Relaxed structures: InGa5Sb6

In InGa5Sb6, one Sb atom in 12 (next to 3 Ga and 1 In) was replaced by Si, P or Sn. All runs used one cell of 24 atoms, in which the atoms and the lattice relaxed.

InGa5Sb6 (P2), relaxed in r2SCAN:
{"group": "P2", "cell": {"a": 6.209, "b": 6.213, "c": 9.782, "beta": 108.48}, "sites": [["Ga", "1c", 0.5, 0, 0], ["Ga", "2e", 0.1694, 0, 0.3389], ["Ga", "2e", 0.3327, 0.5, 0.6654], ["In", "1a", 0, 0.5, 0], ["Sb", "1b", 0, 0.745, 0.5], ["Sb", "1d", 0.5, 0.255, 0.5], ["Sb", "2e", 0.1721, 0.2392, 0.8259], ["Sb", "2e", 0.3461, 0.7607, 0.174]]}

InGa5Sb6 (P2), relaxed in PBEsol:
{"group": "P2", "cell": {"a": 6.19, "b": 6.204, "c": 9.736, "beta": 108.49}, "sites": [["Ga", "1c", 0.5, 0, 0], ["Ga", "2e", 0.1695, 0.0001, 0.339], ["Ga", "2e", 0.3328, 0.5001, 0.6657], ["In", "1a", 0, 0.5, 0], ["Sb", "1b", 0, 0.745, 0.5], ["Sb", "1d", 0.5, 0.255, 0.5], ["Sb", "2e", 0.172, 0.2391, 0.826], ["Sb", "2e", 0.3459, 0.7608, 0.174]]}

InGa5Sb6 (P2), relaxed in r2SCAN+D3(BJ):
{"group": "P2", "cell": {"a": 6.176, "b": 6.18, "c": 9.729, "beta": 108.48}, "sites": [["Ga", "1c", 0.5, 0, 0], ["Ga", "2e", 0.1696, 0, 0.3391], ["Ga", "2e", 0.3327, 0.5, 0.6655], ["In", "1a", 0, 0.5, 0], ["Sb", "1b", 0, 0.7449, 0.5], ["Sb", "1d", 0.5, 0.2552, 0.5], ["Sb", "2e", 0.172, 0.2391, 0.8258], ["Sb", "2e", 0.3461, 0.7609, 0.1741]]}

Si substituting for Sb (next to 3 Ga and 1 In) in InGa5Sb6 (P2), 1 in 12, relaxed in r2SCAN:
24
Lattice="6.1579 0.0047 6.1284 -6.1689 -0.0067 6.1393 3.0732 -9.2338 -0.0012" pbc="T T T"
Sb 1.568 -4.654 1.548
In 3.184 -9.098 2.937
Ga 0.008 -6.147 3.082
Ga 3.07 -3.092 3.075
Sb 4.631 -4.652 4.538
Sb -1.562 -4.653 4.6
Sb 1.565 -1.575 4.635
Sb 1.477 -7.669 4.668
Ga 3.052 -6.098 6.121
Ga -0.021 -3.112 6.122
Ga 6.162 -3.149 6.12
Ga 3.095 -0.004 6.119
Ga -2.975 -6.239 6.247
Ga -0.131 -9.108 6.253
Si -1.486 -7.615 7.595
Sb 4.663 -7.627 7.602
Sb -1.644 -1.587 7.588
Sb 4.59 -1.603 7.621
Sb 1.503 -4.621 7.71
Ga -0.118 -6.262 9.077
Ga 3.07 -3.091 9.221
In -0.027 -0.005 9.216
Sb 1.466 -7.585 10.8
Sb 1.602 -1.585 10.837

Si substituting for Sb (next to 3 Ga and 1 In) in InGa5Sb6 (P2), 1 in 12, relaxed in PBEsol:
24
Lattice="6.1361 0.0043 6.1048 -6.1468 -0.0065 6.1153 3.0626 -9.186 -0.001" pbc="T T T"
Sb 1.563 -4.629 1.541
In 3.174 -9.052 2.927
Ga 0.011 -6.117 3.07
Ga 3.059 -3.074 3.064
Sb 4.617 -4.628 4.518
Sb 1.474 -7.634 4.65
Sb -1.559 -4.633 4.581
Sb 1.555 -1.567 4.618
Ga 3.041 -6.063 6.095
Ga -0.022 -3.101 6.1
Ga 6.14 -3.133 6.095
Ga 3.085 -0.006 6.094
Ga -0.129 -9.059 6.229
Ga -2.966 -6.207 6.224
Si -1.483 -7.577 7.567
Sb 4.647 -7.587 7.571
Sb -1.638 -1.578 7.556
Sb 4.576 -1.595 7.594
Sb 1.498 -4.599 7.684
Ga -0.117 -6.233 9.043
Ga 3.059 -3.073 9.186
In -0.028 -0.003 9.179
Sb 1.461 -7.542 10.759
Sb 1.597 -1.573 10.795

Si substituting for Sb (next to 3 Ga and 1 In) in InGa5Sb6 (P2), 1 in 12, relaxed in r2SCAN+D3(BJ):
24
Lattice="6.1265 0.0046 6.0952 -6.1374 -0.0068 6.106 3.0574 -9.1839 -0.0011" pbc="T T T"
Sb 1.56 -4.63 1.541
In 3.168 -9.047 2.92
Ga 0.008 -6.116 3.066
Ga 3.054 -3.075 3.059
Sb 4.608 -4.627 4.513
Sb 1.47 -7.63 4.644
Sb -1.555 -4.629 4.574
Sb 1.555 -1.566 4.61
Ga 3.036 -6.063 6.088
Ga -0.021 -3.097 6.088
Ga 6.131 -3.134 6.087
Ga 3.079 -0.004 6.085
Ga -0.13 -9.059 6.22
Ga -2.96 -6.204 6.212
Sb -1.636 -1.58 7.545
Si -1.478 -7.572 7.553
Sb 4.639 -7.586 7.561
Sb 4.568 -1.595 7.579
Sb 1.495 -4.595 7.67
Ga -0.117 -6.228 9.028
Ga 3.055 -3.072 9.17
In -0.028 -0.006 9.167
Sb 1.457 -7.542 10.742
Sb 1.595 -1.577 10.78

P substituting for Sb (next to 3 Ga and 1 In) in InGa5Sb6 (P2), 1 in 12, relaxed in r2SCAN:
24
Lattice="6.1524 -0.0012 6.1569 -6.155 -0.0087 6.1594 3.0713 -9.1823 0.0068" pbc="T T T"
Sb 1.582 -4.643 1.575
In 3.161 -9.076 2.972
Ga 0.005 -6.117 3.086
Ga 3.071 -3.071 3.084
Sb 4.61 -4.635 4.549
Sb -1.54 -4.638 4.63
Sb 1.584 -1.557 4.65
Sb 1.473 -7.597 4.696
Ga 6.181 -3.174 6.134
Ga -0.034 -3.06 6.134
Ga 3.061 -6.059 6.163
Ga 3.097 -0.02 6.157
Ga -0.114 -9.057 6.275
Ga -2.964 -6.201 6.265
P -1.483 -7.587 7.636
Sb 4.667 -7.592 7.635
Sb -1.648 -1.56 7.633
Sb 4.594 -1.633 7.638
Sb 1.493 -4.574 7.728
Ga -0.1 -6.218 9.119
In -0.005 -0.014 9.238
Ga 3.069 -3.079 9.298
Sb 1.477 -7.586 10.846
Sb 1.588 -1.565 10.896

P substituting for Sb (next to 3 Ga and 1 In) in InGa5Sb6 (P2), 1 in 12, relaxed in PBEsol:
24
Lattice="6.1247 -0.0031 6.1422 -6.1337 -0.0052 6.1512 3.063 -9.1504 0.004" pbc="T T T"
Sb 1.579 -4.629 1.568
In 3.15 -9.041 2.958
Ga 0.005 -6.095 3.082
Ga 3.059 -3.058 3.079
Sb 4.595 -4.625 4.533
Sb -1.537 -4.622 4.622
Sb 1.573 -1.549 4.637
Sb 1.472 -7.574 4.685
Ga 6.154 -3.168 6.119
Ga -0.035 -3.048 6.121
Ga 3.083 -0.019 6.145
Ga 3.047 -6.032 6.151
Ga -0.116 -9.017 6.266
Ga -2.951 -6.18 6.257
P -1.479 -7.559 7.622
Sb 4.646 -7.567 7.615
Sb -1.646 -1.554 7.614
Sb 4.573 -1.632 7.62
Sb 1.485 -4.554 7.714
Ga -0.1 -6.2 9.097
In -0.012 -0.012 9.224
Ga 3.053 -3.063 9.281
Sb 1.468 -7.553 10.825
Sb 1.579 -1.557 10.878

P substituting for Sb (next to 3 Ga and 1 In) in InGa5Sb6 (P2), 1 in 12, relaxed in r2SCAN+D3(BJ):
24
Lattice="6.1191 -0.0012 6.1246 -6.1226 -0.0088 6.1281 3.0548 -9.1328 0.0066" pbc="T T T"
Sb 1.575 -4.619 1.567
In 3.143 -9.026 2.954
Ga 0.004 -6.086 3.07
Ga 3.054 -3.053 3.069
Sb 4.585 -4.612 4.524
Sb -1.533 -4.614 4.605
Sb 1.574 -1.548 4.625
Sb 1.466 -7.558 4.673
Ga 3.043 -6.024 6.132
Ga 6.148 -3.161 6.102
Ga -0.035 -3.044 6.101
Ga 3.081 -0.02 6.125
Ga -0.115 -9.007 6.244
Ga -2.948 -6.167 6.233
Sb 4.641 -7.551 7.594
P -1.475 -7.544 7.596
Sb -1.642 -1.552 7.592
Sb 4.57 -1.626 7.598
Sb 1.484 -4.547 7.689
Ga -0.099 -6.186 9.071
In -0.006 -0.015 9.191
Ga 3.051 -3.061 9.25
Sb 1.468 -7.542 10.791
Sb 1.579 -1.557 10.842

Sn substituting for Sb (next to 3 Ga and 1 In) in InGa5Sb6 (P2), 1 in 12, relaxed in r2SCAN:
24
Lattice="6.1915 -0.0023 6.2006 -6.1589 0.0018 6.168 3.0906 -9.3637 0.0086" pbc="T T T"
Sb 1.541 -4.671 1.57
In 3.139 -9.354 3.076
Ga 0.011 -6.228 3.095
Ga 3.096 -3.141 3.108
Sb -1.542 -4.673 4.598
Sb 4.654 -4.684 4.628
Sb 1.495 -7.744 4.713
Sb 1.607 -1.63 4.716
Ga 6.199 -9.35 6.19
Ga -3.052 -6.197 6.198
Ga 3.102 -6.202 6.19
Ga 0.03 -3.199 6.189
Ga 6.177 -3.156 6.206
Ga -3.106 -0.032 6.211
Sn -1.451 -7.699 7.642
Sb 4.707 -7.736 7.68
Sb -1.568 -1.648 7.657
Sb 4.595 -1.602 7.68
Sb 1.574 -4.695 7.778
In 3.103 -9.361 9.294
Ga 0.004 -6.248 9.264
Ga 3.12 -3.134 9.262
Sb 1.52 -7.707 10.894
Sb 1.633 -1.643 10.879

Sn substituting for Sb (next to 3 Ga and 1 In) in InGa5Sb6 (P2), 1 in 12, relaxed in PBEsol:
24
Lattice="6.1672 -0.0028 6.1779 -6.1319 0.0024 6.1426 3.0786 -9.3198 0.0092" pbc="T T T"
Sb 1.535 -4.649 1.565
In 3.13 -9.306 3.065
Ga 0.012 -6.203 3.084
Ga 3.083 -3.125 3.097
Sb 4.636 -4.663 4.611
Sb -1.535 -4.65 4.578
Sb 1.489 -7.711 4.697
Sb 1.599 -1.622 4.699
Ga 6.175 -9.306 6.165
Ga -3.039 -6.164 6.173
Ga 3.089 -6.174 6.166
Ga 0.033 -3.189 6.165
Ga 6.152 -3.142 6.185
Ga -3.092 -0.033 6.187
Sn -1.442 -7.66 7.61
Sb -1.558 -1.642 7.625
Sb 4.689 -7.701 7.65
Sb 4.58 -1.589 7.651
Sb 1.57 -4.674 7.751
Ga 0.007 -6.221 9.229
Ga 3.112 -3.116 9.225
In 3.092 -9.318 9.259
Sb 1.628 -1.636 10.836
Sb 1.519 -7.668 10.852

Sn substituting for Sb (next to 3 Ga and 1 In) in InGa5Sb6 (P2), 1 in 12, relaxed in r2SCAN+D3(BJ):
24
Lattice="6.1583 -0.0024 6.1678 -6.1249 0.0021 6.1345 3.0741 -9.3147 0.0086" pbc="T T T"
Sb 1.532 -4.646 1.563
In 3.124 -9.302 3.06
Ga 0.011 -6.198 3.079
Ga 3.079 -3.123 3.092
Sb 4.628 -4.661 4.602
Sb -1.533 -4.647 4.572
Sb 1.486 -7.705 4.69
Sb 1.599 -1.622 4.692
Ga 6.166 -9.301 6.157
Ga -3.036 -6.16 6.164
Ga 3.085 -6.17 6.157
Ga 0.031 -3.184 6.156
Ga 6.143 -3.142 6.173
Ga -3.09 -0.033 6.177
Sn -1.442 -7.656 7.598
Sb 4.682 -7.695 7.638
Sb -1.559 -1.641 7.615
Sb 4.572 -1.592 7.638
Sb 1.566 -4.671 7.738
In 3.087 -9.312 9.245
Ga 0.005 -6.217 9.214
Ga 3.106 -3.115 9.211
Sb 1.513 -7.664 10.837
Sb 1.625 -1.637 10.821
